Relaxed structures: Sb6SSe3Te5

One point defect at a time was put into Sb6SSe3Te5: Se vacancy (site 2 of 3); Te interstitial. The perfect cell has 30 atoms. Its lattice was held, and the atoms relaxed.

Sb6SSe3Te5 (P1), relaxed in r2SCAN+D3(BJ):
30
Lattice="0 -8.3223 0 10.1083 -2.0806 0.0371 1.2733 2.0806 10.7428" pbc="T T T"
Te 10.054 -6.24 0.057
Te 10.054 -2.079 0.057
Te 3.735 -6.243 0.92
Te 3.735 -2.082 0.92
Sb 8.196 -8.323 1.497
Sb 8.196 -4.162 1.497
Sb 2.111 -4.162 2.297
Sb 2.111 -0.001 2.297
Se 6.859 -6.238 2.822
Se 6.859 -2.076 2.822
S 0.618 -6.243 3.652
S 0.618 -2.081 3.652
Se 3.929 -4.162 4.339
Se 3.929 0 4.339
Sb 8.805 -6.239 4.858
Sb 8.805 -2.078 4.858
Sb 2.502 -6.246 5.552
Sb 2.502 -2.085 5.552
Te 7.266 -8.318 6.221
Te 7.266 -4.157 6.221
Te 10.882 -6.242 7.224
Te 10.882 -2.081 7.224
Te 4.66 -6.242 7.872
Te 4.66 -2.08 7.872
Sb 9.168 -4.163 8.702
Sb 9.168 -0.002 8.702
Sb 3.18 -4.161 9.326
Sb 3.18 0 9.326
Se 7.814 -6.244 10.159
Se 7.814 -2.083 10.159

Sb6SSe3Te5 (P1), relaxed in rVV10:
30
Lattice="0 -8.5209 0 9.9989 -2.1302 0.0534 1.2759 2.1302 11.0001" pbc="T T T"
Te 9.954 -6.389 0.077
Te 9.954 -2.128 0.077
Te 3.779 -6.393 0.959
Te 3.779 -2.132 0.959
Sb 8.096 -8.521 1.546
Sb 8.096 -4.261 1.546
Sb 2.122 -4.262 2.359
Sb 2.122 -0.001 2.359
Se 6.742 -6.387 2.918
Se 6.742 -2.126 2.918
S 0.524 -6.391 3.703
S 0.524 -2.13 3.703
Se 4.01 -4.262 4.455
Se 4.01 -0.001 4.455
Sb 8.717 -6.389 4.98
Sb 8.717 -2.129 4.98
Sb 2.578 -6.393 5.718
Sb 2.578 -2.132 5.718
Te 7.123 -8.518 6.391
Te 7.123 -4.257 6.391
Te 10.797 -6.392 7.421
Te 10.797 -2.131 7.421
Te 4.693 -6.39 8.058
Te 4.693 -2.13 8.058
Sb 8.974 -4.261 8.899
Sb 8.974 -0.001 8.899
Sb 3.188 -4.26 9.567
Sb 3.188 0 9.567
Se 7.626 -6.392 10.377
Se 7.626 -2.132 10.377

A neutral Se vacancy (site 2 of 3) in Sb6SSe3Te5 (P1), 30-atom cell, relaxed in r2SCAN+D3(BJ):
29
Lattice="0 -8.3223 0 10.1083 -2.0806 0.0371 1.2733 2.0806 10.7428" pbc="T T T"
Te 10.054 -6.225 0.045
Te 10.065 -2.081 0.109
Te 3.75 -6.195 0.949
Te 3.763 -1.971 0.943
Sb 8.254 -8.349 1.473
Sb 8.187 -4.182 1.542
Sb 2.161 -4.01 2.21
Sb 2.205 -8.081 2.523
Se 6.833 -6.194 2.834
Se 6.839 -2.047 2.812
S 0.579 -6.212 3.6
S 0.536 -2.147 3.684
Se 3.853 -4.194 4.331
Sb 8.697 -6.235 4.862
Sb 8.703 -2.062 4.884
Sb 2.546 -6.424 5.196
Sb 2.267 -2.223 5.569
Te 7.185 -8.332 6.233
Te 7.221 -4.162 6.238
Te 0.854 -4.203 7.127
Te 10.884 -2.054 7.224
Te 4.692 -6.241 7.865
Te 4.652 -2.101 7.878
Sb 9.297 -4.209 8.628
Sb 9.13 -0.121 8.873
Sb 3.233 -4.179 9.323
Sb 3.268 0.021 9.304
Se 7.863 -6.25 10.167
Se 7.818 -2.091 10.182

A neutral Se vacancy (site 2 of 3) in Sb6SSe3Te5 (P1), 30-atom cell, relaxed in rVV10:
29
Lattice="0 -8.5209 0 9.9989 -2.1302 0.0534 1.2759 2.1302 11.0001" pbc="T T T"
Te 9.952 -6.375 0.063
Te 9.964 -2.123 0.123
Te 3.794 -6.362 0.993
Te 3.808 -2.018 0.995
Sb 8.102 -8.524 1.517
Sb 8.085 -4.279 1.57
Sb 2.178 -4.126 2.28
Sb 2.228 -8.339 2.602
Se 6.716 -6.356 2.927
Se 6.722 -2.092 2.914
S 0.53 -6.381 3.688
S 0.525 -2.168 3.754
Se 3.932 -4.295 4.45
Sb 8.63 -6.386 4.988
Sb 8.632 -2.108 4.997
Sb 2.556 -6.563 5.372
Sb 2.361 -2.266 5.725
Te 7.075 -8.528 6.385
Te 7.096 -4.262 6.396
Te 0.875 -4.285 7.304
Te 10.803 -2.101 7.423
Te 4.703 -6.399 8.027
Te 4.681 -2.145 8.058
Sb 9.098 -4.304 8.829
Sb 8.963 -0.11 9.066
Sb 3.262 0.028 9.542
Sb 3.256 -4.283 9.566
Se 7.662 -6.39 10.383
Se 7.637 -2.143 10.408

A neutral Te interstitial in Sb6SSe3Te5 (P1), 30-atom cell, relaxed in r2SCAN+D3(BJ):
31
Lattice="0 -8.3223 0 10.1083 -2.0806 0.0371 1.2733 2.0806 10.7428" pbc="T T T"
Te 10.031 -6.357 0.054
Te 10.08 -2.184 0.064
Te 3.413 -6.287 1.115
Te 3.43 -2.302 1.07
Sb 8.254 -8.566 1.625
Sb 8.342 -4.329 1.588
Sb 1.826 -4.276 2.419
Sb 1.933 -0.1 2.374
Se 6.903 -6.357 2.892
Se 6.907 -2.183 2.933
S 10.166 -8.517 3.498
S 10.105 -4.233 3.451
Se 4.148 -4.197 4.261
Se 4.167 -0.051 4.271
Sb 8.727 -6.338 4.838
Sb 8.784 -2.172 4.834
Sb 2.831 -6.298 5.595
Sb 3.011 -2.157 5.596
Te 7.211 -8.402 6.247
Te 7.189 -4.249 6.205
Te 1.019 -4.157 6.978
Te 1.006 -0.05 6.974
Te 4.603 -6.338 7.856
Te 4.713 -2.168 7.934
Sb 9.284 -8.383 8.339
Sb 9.113 -4.069 8.422
Sb 2.994 -4.277 9.269
Sb 2.993 -0.152 9.32
Se 7.981 -1.985 9.682
Se 7.167 -4.759 10.022
Te 7.401 -7.265 10.301

A neutral Te interstitial in Sb6SSe3Te5 (P1), 30-atom cell, relaxed in rVV10:
31
Lattice="0 -8.5209 0 9.9989 -2.1302 0.0534 1.2759 2.1302 11.0001" pbc="T T T"
Te 9.967 -2.246 0.06
Te 3.476 -2.401 1.091
Te 3.435 -6.425 1.167
Sb 8.19 -4.419 1.613
Sb 8.163 -8.767 1.688
Sb 1.923 -0.108 2.437
Sb 1.837 -4.369 2.509
Se 6.728 -6.518 2.919
Se 6.744 -2.25 2.988
S 10.055 -4.322 3.585
S 10.195 -8.759 3.677
Se 4.127 -4.292 4.336
Se 4.152 -0.05 4.364
Sb 8.606 -6.481 4.944
Sb 8.674 -2.241 4.953
Sb 2.811 -6.485 5.731
Sb 2.969 -2.221 5.743
Te 7.057 -4.368 6.342
Te 7.06 -8.602 6.386
Te 1.017 -0.03 7.131
Te 0.969 -4.25 7.168
Te 4.634 -6.498 8.066
Te 4.757 -2.243 8.116
Sb 9.155 -8.588 8.541
Sb 9.06 -4.149 8.615
Sb 3.04 -4.379 9.548
Sb 3.071 -0.166 9.566
Se 7.83 -2.008 10.019
Se 7.037 -4.818 10.186
Te 7.346 -7.358 10.578
Te 11.155 -4.391 11.048
